Relaxed structures: Fe2AlSi

In Fe2AlSi, a fraction x of the Si atoms was replaced by V. Every composition used one cell of 12 atoms with 3 of these sites, and the atoms and the lattice relaxed.

Fe2AlSi (P4/mmm), relaxed in OFR2 (VASP):
{"group": "P4/mmm", "cell": {"a": 2.776, "c": 5.571}, "sites": [["Al", "1c", 0.5, 0.5, 0], ["Fe", "2g", 0, 0, 0.2655], ["Si", "1d", 0.5, 0.5, 0.5]]}

Fe6Al3VSi2 (Cmmm), relaxed in PBEsol (our DFT code):
{"group": "Cmmm", "cell": {"a": 3.939, "b": 11.809, "c": 5.637}, "sites": [["Al", "2b", 0, 0.5, 0], ["Al", "4i", 0, 0.1664, 0], ["Fe", "4k", 0, 0, 0.2574], ["Fe", "8n", 0, 0.3307, 0.2643], ["Si", "4j", 0, 0.1621, 0.5], ["V", "2c", 0, 0.5, 0.5]]}

Fe6Al3VSi2 (Cmmm), relaxed in OFR2 (VASP):
{"group": "Cmmm", "cell": {"a": 3.937, "b": 11.807, "c": 5.632}, "sites": [["Al", "2b", 0, 0.5, 0], ["Al", "4i", 0, 0.1664, 0], ["Fe", "4k", 0, 0, 0.2572], ["Fe", "8n", 0, 0.3307, 0.264], ["Si", "4j", 0, 0.1622, 0.5], ["V", "2c", 0, 0.5, 0.5]]}

Fe6Al3VSi2 (Cmmm), relaxed in HSE06 (our DFT code):
{"group": "Cmmm", "cell": {"a": 3.928, "b": 11.764, "c": 5.604}, "sites": [["Al", "2b", 0, 0.5, 0], ["Al", "4i", 0, 0.1662, 0], ["Fe", "4k", 0, 0, 0.2586], ["Fe", "8n", 0, 0.3317, 0.2633], ["Si", "4j", 0, 0.1635, 0.5], ["V", "2c", 0, 0.5, 0.5]]}

Fe6Al3VSi2 (Cmmm), relaxed in LDA (SIESTA):
{"group": "Cmmm", "cell": {"a": 3.908, "b": 11.716, "c": 5.589}, "sites": [["Al", "2b", 0, 0.5, 0], ["Al", "4i", 0, 0.1665, 0], ["Fe", "4k", 0, 0, 0.2565], ["Fe", "8n", 0, 0.3308, 0.2635], ["Si", "4j", 0, 0.1623, 0.5], ["V", "2c", 0, 0.5, 0.5]]}

Fe6Al3V2Si (Cmmm), relaxed in PBEsol (our DFT code):
{"group": "Cmmm", "cell": {"a": 3.962, "b": 11.871, "c": 5.652}, "sites": [["Al", "2b", 0, 0.5, 0], ["Al", "4i", 0, 0.1671, 0], ["Fe", "4k", 0, 0, 0.2589], ["Fe", "8n", 0, 0.3332, 0.2607], ["Si", "2c", 0, 0.5, 0.5], ["V", "4j", 0, 0.1632, 0.5]]}

Fe2AlV (Cmmm), relaxed in r2SCAN (our DFT code):
{"group": "Cmmm", "cell": {"a": 4.014, "b": 4.015, "c": 5.663}, "sites": [["Al", "2b", 0, 0.5, 0], ["Fe", "4k", 0, 0, 0.2611], ["V", "2c", 0, 0.5, 0.5]]}

Fe2AlV (started in Cmmm), relaxed in PBEsol (our DFT code):
{"group": "P4/mmm", "cell": {"a": 2.83, "c": 5.644}, "sites": [["Al", "1c", 0.5, 0.5, 0], ["Fe", "2g", 0, 0, 0.2608], ["V", "1d", 0.5, 0.5, 0.5]]}

Fe2AlV (Cmmm), relaxed in HSE06 (our DFT code):
{"group": "Cmmm", "cell": {"a": 3.998, "b": 3.999, "c": 5.635}, "sites": [["Al", "2b", 0, 0.5, 0], ["Fe", "4k", 0, 0, 0.263], ["V", "2c", 0, 0.5, 0.5]]}
